Relaxed structures: HfPd9Zn2

In HfPd9Zn2, one Pd atom in 18 (site 3 of 4) was replaced by Fe, Cu or Au. All runs used one cell of 24 atoms, in which the atoms and the lattice relaxed.

HfPd9Zn2 (P4/mmm), relaxed in r2SCAN:
{"group": "P4/mmm", "cell": {"a": 3.924, "c": 11.684}, "sites": [["Hf", "1a", 0, 0, 0], ["Pd", "1c", 0.5, 0.5, 0], ["Pd", "2e", 0, 0.5, 0.5], ["Pd", "2h", 0.5, 0.5, 0.334], ["Pd", "4i", 0, 0.5, 0.1706], ["Zn", "2g", 0, 0, 0.3404]]}

HfPd9Zn2 (P4/mmm), relaxed in PBEsol:
{"group": "P4/mmm", "cell": {"a": 3.895, "c": 11.607}, "sites": [["Hf", "1a", 0, 0, 0], ["Pd", "1c", 0.5, 0.5, 0], ["Pd", "2e", 0, 0.5, 0.5], ["Pd", "2h", 0.5, 0.5, 0.3345], ["Pd", "4i", 0, 0.5, 0.1711], ["Zn", "2g", 0, 0, 0.34]]}

HfPd9Zn2 (P4/mmm), relaxed in r2SCAN+rVV10:
{"group": "P4/mmm", "cell": {"a": 3.907, "c": 11.629}, "sites": [["Hf", "1a", 0, 0, 0], ["Pd", "1c", 0.5, 0.5, 0], ["Pd", "2e", 0, 0.5, 0.5], ["Pd", "2h", 0.5, 0.5, 0.3343], ["Pd", "4i", 0, 0.5, 0.171], ["Zn", "2g", 0, 0, 0.3403]]}

HfPd9Zn2 (P4/mmm), relaxed in HSE06:
{"group": "P4/mmm", "cell": {"a": 3.939, "c": 11.687}, "sites": [["Hf", "1a", 0, 0, 0], ["Pd", "1c", 0.5, 0.5, 0], ["Pd", "2e", 0, 0.5, 0.5], ["Pd", "2h", 0.5, 0.5, 0.3329], ["Pd", "4i", 0, 0.5, 0.1691], ["Zn", "2g", 0, 0, 0.3399]]}

HfPd9Zn2 (P4/mmm), relaxed in HSE12s:
{"group": "P4/mmm", "cell": {"a": 3.937, "c": 11.691}, "sites": [["Hf", "1a", 0, 0, 0], ["Pd", "1c", 0.5, 0.5, 0], ["Pd", "2e", 0, 0.5, 0.5], ["Pd", "2h", 0.5, 0.5, 0.3326], ["Pd", "4i", 0, 0.5, 0.1684], ["Zn", "2g", 0, 0, 0.3399]]}

Fe substituting for Pd (site 3 of 4) in HfPd9Zn2 (P4/mmm), 1 in 18, spin-polarized, relaxed in r2SCAN:
{"group": "I4mm", "cell": {"a": 5.617, "c": 22.672}, "sites": [["Fe", "2a", 0, 0, 0.1694], ["Hf", "4b", 0, 0.5, 0.0006], ["Pd", "2a", 0, 0, 0.0011], ["Pd", "2a", 0, 0, 0.3315], ["Pd", "2a", 0, 0, 0.5016], ["Pd", "2a", 0, 0, 0.667], ["Pd", "2a", 0, 0, 0.8314], ["Pd", "8c", 0.2466, 0.2466, 0.0891], ["Pd", "8c", 0.2468, 0.2468, 0.2463], ["Pd", "8c", 0.2498, 0.2498, 0.4147], ["Zn", "4b", 0, 0.5, 0.1697], ["Zn", "4b", 0, 0.5, 0.3286]]}

Fe substituting for Pd (site 3 of 4) in HfPd9Zn2 (P4/mmm), 1 in 18, spin-polarized, relaxed in PBEsol:
{"group": "I4mm", "cell": {"a": 5.564, "c": 22.611}, "sites": [["Fe", "2a", 0, 0, 0.1694], ["Hf", "4b", 0, 0.5, 0.0006], ["Pd", "2a", 0, 0, 0.001], ["Pd", "2a", 0, 0, 0.3315], ["Pd", "2a", 0, 0, 0.5014], ["Pd", "2a", 0, 0, 0.6673], ["Pd", "2a", 0, 0, 0.8312], ["Pd", "8c", 0.2469, 0.2469, 0.0889], ["Pd", "8c", 0.247, 0.247, 0.2468], ["Pd", "8c", 0.25, 0.25, 0.4144], ["Zn", "4b", 0, 0.5, 0.1696], ["Zn", "4b", 0, 0.5, 0.3289]]}

Fe substituting for Pd (site 3 of 4) in HfPd9Zn2 (P4/mmm), 1 in 18, spin-polarized, relaxed in r2SCAN+rVV10:
{"group": "I4mm", "cell": {"a": 5.591, "c": 22.581}, "sites": [["Fe", "2a", 0, 0, 0.1694], ["Hf", "4b", 0, 0.5, 0.0006], ["Pd", "2a", 0, 0, 0.0011], ["Pd", "2a", 0, 0, 0.3315], ["Pd", "2a", 0, 0, 0.5015], ["Pd", "2a", 0, 0, 0.6672], ["Pd", "2a", 0, 0, 0.8313], ["Pd", "8c", 0.2468, 0.2468, 0.0891], ["Pd", "8c", 0.2469, 0.2469, 0.2465], ["Pd", "8c", 0.2498, 0.2498, 0.4144], ["Zn", "4b", 0, 0.5, 0.1697], ["Zn", "4b", 0, 0.5, 0.3287]]}

Cu substituting for Pd (site 3 of 4) in HfPd9Zn2 (P4/mmm), 1 in 18, relaxed in r2SCAN:
{"group": "I4mm", "cell": {"a": 5.599, "c": 22.735}, "sites": [["Cu", "2a", 0, 0, 0.1672], ["Hf", "4b", 0, 0.5, 0.0012], ["Pd", "2a", 0, 0, 0.0011], ["Pd", "2a", 0, 0, 0.3322], ["Pd", "2a", 0, 0, 0.5014], ["Pd", "2a", 0, 0, 0.6673], ["Pd", "2a", 0, 0, 0.8312], ["Pd", "8c", 0.2467, 0.2467, 0.2473], ["Pd", "8c", 0.2471, 0.2471, 0.0883], ["Pd", "8c", 0.2496, 0.2496, 0.9145], ["Zn", "4b", 0, 0.5, 0.1699], ["Zn", "4b", 0, 0.5, 0.3283]]}

Cu substituting for Pd (site 3 of 4) in HfPd9Zn2 (P4/mmm), 1 in 18, relaxed in PBEsol:
{"group": "I4mm", "cell": {"a": 5.548, "c": 22.677}, "sites": [["Cu", "2a", 0, 0, 0.1674], ["Hf", "4b", 0, 0.5, 0.0011], ["Pd", "2a", 0, 0, 0.0011], ["Pd", "2a", 0, 0, 0.332], ["Pd", "2a", 0, 0, 0.5012], ["Pd", "2a", 0, 0, 0.6676], ["Pd", "2a", 0, 0, 0.831], ["Pd", "8c", 0.2468, 0.2468, 0.2476], ["Pd", "8c", 0.2475, 0.2475, 0.0882], ["Pd", "8c", 0.2495, 0.2495, 0.9143], ["Zn", "4b", 0, 0.5, 0.1698], ["Zn", "4b", 0, 0.5, 0.3288]]}

Cu substituting for Pd (site 3 of 4) in HfPd9Zn2 (P4/mmm), 1 in 18, relaxed in r2SCAN+rVV10:
{"group": "I4mm", "cell": {"a": 5.574, "c": 22.634}, "sites": [["Cu", "2a", 0, 0, 0.1674], ["Hf", "4b", 0, 0.5, 0.0012], ["Pd", "2a", 0, 0, 0.0011], ["Pd", "2a", 0, 0, 0.3321], ["Pd", "2a", 0, 0, 0.5014], ["Pd", "2a", 0, 0, 0.6675], ["Pd", "2a", 0, 0, 0.831], ["Pd", "8c", 0.2467, 0.2467, 0.2473], ["Pd", "8c", 0.2472, 0.2472, 0.0885], ["Pd", "8c", 0.2496, 0.2496, 0.9143], ["Zn", "4b", 0, 0.5, 0.1699], ["Zn", "4b", 0, 0.5, 0.3285]]}

Au substituting for Pd (site 3 of 4) in HfPd9Zn2 (P4/mmm), 1 in 18, relaxed in r2SCAN:
{"group": "I4mm", "cell": {"a": 5.578, "c": 23.296}, "sites": [["Au", "2a", 0, 0, 0.167], ["Hf", "4b", 0, 0.5, 0.4997], ["Pd", "2a", 0, 0, 0.3332], ["Pd", "2a", 0, 0, 0.4996], ["Pd", "2a", 0, 0, 0.6669], ["Pd", "2a", 0, 0, 0.8333], ["Pd", "2a", 0, 0, 0.9996], ["Pd", "8c", 0.2491, 0.2491, 0.5846], ["Pd", "8c", 0.2492, 0.2492, 0.7507], ["Pd", "8c", 0.2499, 0.2499, 0.9146], ["Zn", "4b", 0, 0.5, 0.1709], ["Zn", "4b", 0, 0.5, 0.3299]]}

Au substituting for Pd (site 3 of 4) in HfPd9Zn2 (P4/mmm), 1 in 18, relaxed in PBEsol:
{"group": "I4mm", "cell": {"a": 5.538, "c": 23.123}, "sites": [["Au", "2a", 0, 0, 0.1674], ["Hf", "4b", 0, 0.5, 0.4997], ["Pd", "2a", 0, 0, 0.3329], ["Pd", "2a", 0, 0, 0.4996], ["Pd", "2a", 0, 0, 0.6673], ["Pd", "2a", 0, 0, 0.833], ["Pd", "2a", 0, 0, 0.9997], ["Pd", "8c", 0.2491, 0.2491, 0.5848], ["Pd", "8c", 0.2492, 0.2492, 0.7507], ["Pd", "8c", 0.2499, 0.2499, 0.9143], ["Zn", "4b", 0, 0.5, 0.1705], ["Zn", "4b", 0, 0.5, 0.3302]]}

Au substituting for Pd (site 3 of 4) in HfPd9Zn2 (P4/mmm), 1 in 18, relaxed in r2SCAN+rVV10:
{"group": "I4mm", "cell": {"a": 5.553, "c": 23.184}, "sites": [["Au", "2a", 0, 0, 0.1672], ["Hf", "4b", 0, 0.5, 0.4997], ["Pd", "2a", 0, 0, 0.333], ["Pd", "2a", 0, 0, 0.4996], ["Pd", "2a", 0, 0, 0.6671], ["Pd", "2a", 0, 0, 0.8331], ["Pd", "2a", 0, 0, 0.9996], ["Pd", "8c", 0.249, 0.249, 0.5848], ["Pd", "8c", 0.2492, 0.2492, 0.7507], ["Pd", "8c", 0.2499, 0.2499, 0.9144], ["Zn", "4b", 0, 0.5, 0.1707], ["Zn", "4b", 0, 0.5, 0.3301]]}

Au substituting for Pd (site 3 of 4) in HfPd9Zn2 (P4/mmm), 1 in 18, relaxed in HSE06:
{"group": "I4mm", "cell": {"a": 5.594, "c": 23.366}, "sites": [["Au", "2a", 0, 0, 0.1663], ["Hf", "4b", 0, 0.5, 0.4996], ["Pd", "2a", 0, 0, 0.3338], ["Pd", "2a", 0, 0, 0.4998], ["Pd", "2a", 0, 0, 0.6661], ["Pd", "2a", 0, 0, 0.8339], ["Pd", "2a", 0, 0, 0.9998], ["Pd", "8c", 0.2492, 0.2492, 0.7504], ["Pd", "8c", 0.2493, 0.2493, 0.5839], ["Pd", "8c", 0.25, 0.25, 0.4156], ["Zn", "4b", 0, 0.5, 0.1707], ["Zn", "4b", 0, 0.5, 0.3301]]}

Au substituting for Pd (site 3 of 4) in HfPd9Zn2 (P4/mmm), 1 in 18, relaxed in HSE12s:
{"group": "I4mm", "cell": {"a": 5.585, "c": 23.426}, "sites": [["Au", "2a", 0, 0, 0.1661], ["Hf", "4b", 0, 0.5, 0.4996], ["Pd", "2a", 0, 0, 0.3339], ["Pd", "2a", 0, 0, 0.4999], ["Pd", "2a", 0, 0, 0.6659], ["Pd", "2a", 0, 0, 0.8341], ["Pd", "2a", 0, 0, 0.9999], ["Pd", "8c", 0.2493, 0.2493, 0.7503], ["Pd", "8c", 0.2493, 0.2493, 0.5836], ["Pd", "8c", 0.25, 0.25, 0.416], ["Zn", "4b", 0, 0.5, 0.1706], ["Zn", "4b", 0, 0.5, 0.3303]]}
